Relaxed structures: Co3NiSi8

In Co3NiSi8, every Co atom was replaced by Fe, Ru or Ir. Each began in the structure of Co3NiSi8, and the atoms and the lattice relaxed within its symmetry.

Ru3NiSi8 (Pmmm), held on the lattice of Co3NiSi8, relaxed in PBEsol (VASP):
{"group": "Pmmm", "cell": {"a": 3.761, "b": 5.324, "c": 7.53}, "sites": [["Ni", "1h", 0.5, 0.5, 0.5], ["Ru", "1f", 0.5, 0.5, 0], ["Ru", "2q", 0, 0, 0.2743], ["Si", "2m", 0, 0.2314, 0], ["Si", "2n", 0, 0.2834, 0.5], ["Si", "4v", 0.5, 0.2601, 0.2546]]}
